Relaxed structures: HfTiVN3

Biaxial strain was applied to HfTiVN3 in the (0001) plane. Positive strain is tensile. The atoms and the rest of the lattice relaxed, so that the only stress is the imposed one.

HfTiVN3 (P3m1), relaxed in MS-PBEl (VASP):
{"group": "P3m1", "cell": {"a": 3.07, "c": 7.346}, "sites": [["Hf", "1b", "1/3", "2/3", 0.3392], ["N", "1a", 0, 0, 0.5132], ["N", "1b", "1/3", "2/3", 0.8305], ["N", "1c", "2/3", "1/3", 0.1577], ["Ti", "1a", 0, 0, 0.9843], ["V", "1c", "2/3", "1/3", 0.6751]]}

HfTiVN3 (P3m1), relaxed in r2SCAN+SOC (our DFT code):
{"group": "P3m1", "cell": {"a": 3.066, "c": 7.334}, "sites": [["Hf", "1b", "1/3", "2/3", 0.3387], ["N", "1a", 0, 0, 0.5135], ["N", "1b", "1/3", "2/3", 0.8304], ["N", "1c", "2/3", "1/3", 0.1576], ["Ti", "1a", 0, 0, 0.9833], ["V", "1c", "2/3", "1/3", 0.6766]]}

HfTiVN3 (P3m1), relaxed in HSE06 (our DFT code):
{"group": "P3m1", "cell": {"a": 3.066, "c": 7.255}, "sites": [["Hf", "1b", "1/3", "2/3", 0.3405], ["N", "1a", 0, 0, 0.5134], ["N", "1b", "1/3", "2/3", 0.8329], ["N", "1c", "2/3", "1/3", 0.157], ["Ti", "1a", 0, 0, 0.9785], ["V", "1c", "2/3", "1/3", 0.6777]]}

HfTiVN3 (P3m1), relaxed in HISS (our DFT code):
{"group": "P3m1", "cell": {"a": 3.141, "c": 7.07}, "sites": [["Hf", "1b", "1/3", "2/3", 0.3408], ["N", "1a", 0, 0, 0.5026], ["N", "1b", "1/3", "2/3", 0.8349], ["N", "1c", "2/3", "1/3", 0.1636], ["Ti", "1a", 0, 0, 0.9611], ["V", "1c", "2/3", "1/3", 0.6969]]}

HfTiVN3 (P3m1), relaxed in WC (SIESTA):
{"group": "P3m1", "cell": {"a": 3.053, "c": 7.334}, "sites": [["Hf", "1b", "1/3", "2/3", 0.3379], ["N", "1a", 0, 0, 0.5157], ["N", "1b", "1/3", "2/3", 0.8293], ["N", "1c", "2/3", "1/3", 0.1561], ["Ti", "1a", 0, 0, 0.9853], ["V", "1c", "2/3", "1/3", 0.6757]]}

HfTiVN3 (P3m1), -1.6% biaxial strain in the (0001) plane, relaxed in r2SCAN (our DFT code):
{"group": "P3m1", "cell": {"a": 3.017, "c": 7.435}, "sites": [["Hf", "1b", "1/3", "2/3", 0.3379], ["N", "1a", 0, 0, 0.5155], ["N", "1b", "1/3", "2/3", 0.8301], ["N", "1c", "2/3", "1/3", 0.1557], ["Ti", "1a", 0, 0, 0.9856], ["V", "1c", "2/3", "1/3", 0.6752]]}

HfTiVN3 (P3m1), -1.6% biaxial strain in the (0001) plane, relaxed in PBEsol (our DFT code):
{"group": "P3m1", "cell": {"a": 2.99, "c": 7.412}, "sites": [["Hf", "1b", "1/3", "2/3", 0.3374], ["N", "1a", 0, 0, 0.5185], ["N", "1b", "1/3", "2/3", 0.8289], ["N", "1c", "2/3", "1/3", 0.1536], ["Ti", "1a", 0, 0, 0.9867], ["V", "1c", "2/3", "1/3", 0.6749]]}

HfTiVN3 (P3m1), -1.6% biaxial strain in the (0001) plane, relaxed in r2SCAN+SOC (our DFT code):
{"group": "P3m1", "cell": {"a": 3.017, "c": 7.434}, "sites": [["Hf", "1b", "1/3", "2/3", 0.3379], ["N", "1a", 0, 0, 0.5152], ["N", "1b", "1/3", "2/3", 0.8301], ["N", "1c", "2/3", "1/3", 0.1559], ["Ti", "1a", 0, 0, 0.9856], ["V", "1c", "2/3", "1/3", 0.6752]]}

HfTiVN3 (P3m1), -1.6% biaxial strain in the (0001) plane, relaxed in HSE06 (our DFT code):
{"group": "P3m1", "cell": {"a": 3.017, "c": 7.369}, "sites": [["Hf", "1b", "1/3", "2/3", 0.3388], ["N", "1a", 0, 0, 0.5163], ["N", "1b", "1/3", "2/3", 0.8314], ["N", "1c", "2/3", "1/3", 0.1544], ["Ti", "1a", 0, 0, 0.9839], ["V", "1c", "2/3", "1/3", 0.6752]]}

HfTiVN3 (P3m1), -0.8% biaxial strain in the (0001) plane, relaxed in r2SCAN (our DFT code):
{"group": "P3m1", "cell": {"a": 3.042, "c": 7.386}, "sites": [["Hf", "1b", "1/3", "2/3", 0.3383], ["N", "1a", 0, 0, 0.5146], ["N", "1b", "1/3", "2/3", 0.8302], ["N", "1c", "2/3", "1/3", 0.1565], ["Ti", "1a", 0, 0, 0.9846], ["V", "1c", "2/3", "1/3", 0.6758]]}

HfTiVN3 (P3m1), -0.8% biaxial strain in the (0001) plane, relaxed in PBEsol (our DFT code):
{"group": "P3m1", "cell": {"a": 3.014, "c": 7.36}, "sites": [["Hf", "1b", "1/3", "2/3", 0.3378], ["N", "1a", 0, 0, 0.5178], ["N", "1b", "1/3", "2/3", 0.8289], ["N", "1c", "2/3", "1/3", 0.1543], ["Ti", "1a", 0, 0, 0.9859], ["V", "1c", "2/3", "1/3", 0.6752]]}

HfTiVN3 (P3m1), -0.8% biaxial strain in the (0001) plane, relaxed in r2SCAN+SOC (our DFT code):
{"group": "P3m1", "cell": {"a": 3.041, "c": 7.384}, "sites": [["Hf", "1b", "1/3", "2/3", 0.3383], ["N", "1a", 0, 0, 0.5144], ["N", "1b", "1/3", "2/3", 0.8302], ["N", "1c", "2/3", "1/3", 0.1567], ["Ti", "1a", 0, 0, 0.9846], ["V", "1c", "2/3", "1/3", 0.6758]]}

HfTiVN3 (P3m1), -0.8% biaxial strain in the (0001) plane, relaxed in HSE06 (our DFT code):
{"group": "P3m1", "cell": {"a": 3.042, "c": 7.309}, "sites": [["Hf", "1b", "1/3", "2/3", 0.3397], ["N", "1a", 0, 0, 0.5149], ["N", "1b", "1/3", "2/3", 0.8322], ["N", "1c", "2/3", "1/3", 0.1556], ["Ti", "1a", 0, 0, 0.9814], ["V", "1c", "2/3", "1/3", 0.6762]]}

HfTiVN3 (P3m1), +0.8% biaxial strain in the (0001) plane, relaxed in r2SCAN (our DFT code):
{"group": "P3m1", "cell": {"a": 3.091, "c": 7.286}, "sites": [["Hf", "1b", "1/3", "2/3", 0.3391], ["N", "1a", 0, 0, 0.5127], ["N", "1b", "1/3", "2/3", 0.8307], ["N", "1c", "2/3", "1/3", 0.1583], ["Ti", "1a", 0, 0, 0.9817], ["V", "1c", "2/3", "1/3", 0.6776]]}

HfTiVN3 (P3m1), +0.8% biaxial strain in the (0001) plane, relaxed in PBEsol (our DFT code):
{"group": "P3m1", "cell": {"a": 3.063, "c": 7.257}, "sites": [["Hf", "1b", "1/3", "2/3", 0.3384], ["N", "1a", 0, 0, 0.5164], ["N", "1b", "1/3", "2/3", 0.8291], ["N", "1c", "2/3", "1/3", 0.1558], ["Ti", "1a", 0, 0, 0.9842], ["V", "1c", "2/3", "1/3", 0.6762]]}

HfTiVN3 (P3m1), +0.8% biaxial strain in the (0001) plane, relaxed in r2SCAN+SOC (our DFT code):
{"group": "P3m1", "cell": {"a": 3.09, "c": 7.285}, "sites": [["Hf", "1b", "1/3", "2/3", 0.3391], ["N", "1a", 0, 0, 0.5125], ["N", "1b", "1/3", "2/3", 0.8306], ["N", "1c", "2/3", "1/3", 0.1585], ["Ti", "1a", 0, 0, 0.9817], ["V", "1c", "2/3", "1/3", 0.6776]]}

HfTiVN3 (P3m1), +0.8% biaxial strain in the (0001) plane, relaxed in HSE06 (our DFT code):
{"group": "P3m1", "cell": {"a": 3.091, "c": 7.212}, "sites": [["Hf", "1b", "1/3", "2/3", 0.3408], ["N", "1a", 0, 0, 0.5123], ["N", "1b", "1/3", "2/3", 0.8331], ["N", "1c", "2/3", "1/3", 0.1581], ["Ti", "1a", 0, 0, 0.9767], ["V", "1c", "2/3", "1/3", 0.679]]}

HfTiVN3 (P3m1), +1.6% biaxial strain in the (0001) plane, relaxed in r2SCAN (our DFT code):
{"group": "P3m1", "cell": {"a": 3.115, "c": 7.238}, "sites": [["Hf", "1b", "1/3", "2/3", 0.3396], ["N", "1a", 0, 0, 0.5116], ["N", "1b", "1/3", "2/3", 0.8309], ["N", "1c", "2/3", "1/3", 0.1593], ["Ti", "1a", 0, 0, 0.9798], ["V", "1c", "2/3", "1/3", 0.6789]]}

HfTiVN3 (P3m1), +1.6% biaxial strain in the (0001) plane, relaxed in PBEsol (our DFT code):
{"group": "P3m1", "cell": {"a": 3.087, "c": 7.207}, "sites": [["Hf", "1b", "1/3", "2/3", 0.3388], ["N", "1a", 0, 0, 0.5156], ["N", "1b", "1/3", "2/3", 0.8292], ["N", "1c", "2/3", "1/3", 0.1565], ["Ti", "1a", 0, 0, 0.983], ["V", "1c", "2/3", "1/3", 0.6769]]}

HfTiVN3 (P3m1), +1.6% biaxial strain in the (0001) plane, relaxed in MS-PBEl (VASP):
{"group": "P3m1", "cell": {"a": 3.12, "c": 7.245}, "sites": [["Hf", "1b", "1/3", "2/3", 0.3402], ["N", "1a", 0, 0, 0.5114], ["N", "1b", "1/3", "2/3", 0.8311], ["N", "1c", "2/3", "1/3", 0.1594], ["Ti", "1a", 0, 0, 0.9819], ["V", "1c", "2/3", "1/3", 0.6761]]}

HfTiVN3 (P3m1), +1.6% biaxial strain in the (0001) plane, relaxed in r2SCAN+SOC (our DFT code):
{"group": "P3m1", "cell": {"a": 3.115, "c": 7.238}, "sites": [["Hf", "1b", "1/3", "2/3", 0.3396], ["N", "1a", 0, 0, 0.5114], ["N", "1b", "1/3", "2/3", 0.8308], ["N", "1c", "2/3", "1/3", 0.1595], ["Ti", "1a", 0, 0, 0.9798], ["V", "1c", "2/3", "1/3", 0.6789]]}

HfTiVN3 (P3m1), +1.6% biaxial strain in the (0001) plane, relaxed in HSE06 (our DFT code):
{"group": "P3m1", "cell": {"a": 3.115, "c": 7.167}, "sites": [["Hf", "1b", "1/3", "2/3", 0.3413], ["N", "1a", 0, 0, 0.5109], ["N", "1b", "1/3", "2/3", 0.8334], ["N", "1c", "2/3", "1/3", 0.1593], ["Ti", "1a", 0, 0, 0.9744], ["V", "1c", "2/3", "1/3", 0.6806]]}

HfTiVN3 (P3m1), +1.6% biaxial strain in the (0001) plane, relaxed in WC (SIESTA):
{"group": "P3m1", "cell": {"a": 3.102, "c": 7.231}, "sites": [["Hf", "1b", "1/3", "2/3", 0.3388], ["N", "1a", 0, 0, 0.5143], ["N", "1b", "1/3", "2/3", 0.8295], ["N", "1c", "2/3", "1/3", 0.1575], ["Ti", "1a", 0, 0, 0.9829], ["V", "1c", "2/3", "1/3", 0.6771]]}

HfTiVN3 (P3m1), +1.6% biaxial strain in the (0001) plane, other dimensions held, relaxed in r2SCAN (our DFT code):
{"group": "P3m1", "cell": {"a": 3.115, "c": 7.336}, "sites": [["Hf", "1b", "1/3", "2/3", 0.3393], ["N", "1a", 0, 0, 0.5112], ["N", "1b", "1/3", "2/3", 0.8309], ["N", "1c", "2/3", "1/3", 0.1595], ["Ti", "1a", 0, 0, 0.9805], ["V", "1c", "2/3", "1/3", 0.6787]]}

HfTiVN3 (P3m1), +1.6% biaxial strain in the (0001) plane, other dimensions held, relaxed in PBEsol (our DFT code):
{"group": "P3m1", "cell": {"a": 3.087, "c": 7.309}, "sites": [["Hf", "1b", "1/3", "2/3", 0.3386], ["N", "1a", 0, 0, 0.5153], ["N", "1b", "1/3", "2/3", 0.8292], ["N", "1c", "2/3", "1/3", 0.1567], ["Ti", "1a", 0, 0, 0.9836], ["V", "1c", "2/3", "1/3", 0.6766]]}

HfTiVN3 (P3m1), +1.6% biaxial strain in the (0001) plane, other dimensions held, relaxed in r2SCAN+SOC (our DFT code):
{"group": "P3m1", "cell": {"a": 3.115, "c": 7.334}, "sites": [["Hf", "1b", "1/3", "2/3", 0.3393], ["N", "1a", 0, 0, 0.511], ["N", "1b", "1/3", "2/3", 0.8308], ["N", "1c", "2/3", "1/3", 0.1597], ["Ti", "1a", 0, 0, 0.9805], ["V", "1c", "2/3", "1/3", 0.6787]]}

HfTiVN3 (P3m1), +1.6% biaxial strain in the (0001) plane, other dimensions held, relaxed in HSE06 (our DFT code):
{"group": "P3m1", "cell": {"a": 3.115, "c": 7.254}, "sites": [["Hf", "1b", "1/3", "2/3", 0.3409], ["N", "1a", 0, 0, 0.5108], ["N", "1b", "1/3", "2/3", 0.8335], ["N", "1c", "2/3", "1/3", 0.1593], ["Ti", "1a", 0, 0, 0.9753], ["V", "1c", "2/3", "1/3", 0.6803]]}
